Computed properties of Cs3GaP2 (C2/c)

This crystal was modelled from K3GaP2 (C2/c; itself made from K3BP2 by substitution) by replacing K by Cs.

Method
VASP relaxed the cell in PBE, with PBE PAW potentials (P, Ga_d, Cs_sv), a 450 eV cutoff, Gaussian smearing of 0.02 eV. That geometry also served for the hybrid PBE0@PBE (GPAW) and revTPSS (VASP). A copy was also relaxed with the machine-learned potential PET-OMat-S.

Computing times, on virtual CPUs of a shared server
Method | k-points | One run
PBE (VASP) | 4×4×3 | not given
revTPSS (VASP) | 4×4×3 | not given
PBE0@PBE (GPAW) | 2×2×2 | 92 s on 4 CPUs
PET-OMat-S | n/a | under 1 s on 1 CPU
One run is the wall time to compute the 12-atom cell from scratch, at fixed geometry with those k-points, plus any analysis of its bands, orbitals and charges, which differs between methods.

The formation energy's elemental references include orthorhombic P.

Properties
Property | Method and value
Band gap (eV) | PBE gives 1.13, PBE0@PBE gives 2.43, revTPSS gives 1.39
Formation energy (eV/atom) | PBE gives −0.398, PET-OMat-S gives −0.397
Volume per atom (Å³) | PBE gives 47.07, PET-OMat-S gives 47.19
Harmonic-mean electron mass (m_e) | PBE gives 0.333

In PBE the gap is indirect; the valence edge is mainly P p.

Stability
At 0 K, PET-OMat-S finds a vibration that is very soft or unstable.

Structure
The crystal is monoclinic (C2/c). Its primitive cell in POSCAR format:
Cs3GaP2
1.0
6.7004 -4.8954 0.7802
6.7004 4.8954 0.7802
-3.2429 0 8.2328
P Cs Ga
4 6 2
Direct
0.8542 0.4214 0.6662
0.5786 0.1458 0.8338
0.4214 0.8542 0.1662
0.1458 0.5786 0.3338
0.3559 0.6441 0.75
0.6441 0.3559 0.25
0.1896 0.236 0.9899
0.764 0.8104 0.5101
0.8104 0.764 0.0101
0.236 0.1896 0.4899
0.7272 0.2728 0.75
0.2728 0.7272 0.25